TiSn2S4Se2 (P-3m1)

The starting structure is that of SnS2 (P-3m1), with 1/3 of the Sn replaced by Ti and 1/3 of the S replaced by Se in one ordered arrangement.

How was it computed?
We optimised the atoms and lattice with plane-wave PBE+D3(BJ) in VASP, keeping the symmetry. For comparison we relaxed it with the machine-learned potential PET-MAD-S 1.6+D3(BJ).

Computing times, on virtual CPUs of a shared server
Method | k-points | One run
PBE+D3(BJ) (VASP) | 9×9×2 | 3.1 min on 1 CPU
PET-MAD-S 1.6+D3(BJ) | n/a | under 1 s on 1 CPU
One run is the wall time to compute the 9-atom cell from scratch, at fixed geometry with those k-points, plus any analysis of its bands, orbitals and charges, which differs between methods.

The formation energy's elemental references include the S8 molecule.

Where are the atoms?
data_TiSn2S4Se2
_symmetry_space_group_name_H-M 'P-3m1'
_symmetry_Int_Tables_number 164
_cell_length_a 3.638
_cell_length_b 3.638
_cell_length_c 17.406
_cell_angle_alpha 90
_cell_angle_beta 90
_cell_angle_gamma 120
loop_
_atom_site_label
_atom_site_fract_x
_atom_site_fract_y
_atom_site_fract_z
S1 0.3333 0.6667 0.0752
S2 0.6667 0.3333 0.2334
Ti1 0 0 0
Se1 0.3333 0.6667 0.4144
Sn1 0 0 0.3192

What is known of its stability?
At 0 K, PET-MAD-S 1.6+D3(BJ) finds it unstable, with imaginary vibration in a supercell of 36 atoms (down to 96i cm⁻¹).

What does the calculation predict?
Property | Method and value
Band gap (eV) | PBE+D3(BJ) gives 0.23
Formation energy (eV/atom) | PBE+D3(BJ) gives −0.710, PET-MAD-S 1.6+D3(BJ) gives −0.831
Volume per atom (Å³) | PBE+D3(BJ) gives 22.16, PET-MAD-S 1.6+D3(BJ) gives 22.80
Bulk modulus (GPa) | PET-MAD-S 1.6+D3(BJ) gives 38

The PBE+D3(BJ) gap is so narrow that the bands may be crossed or inverted.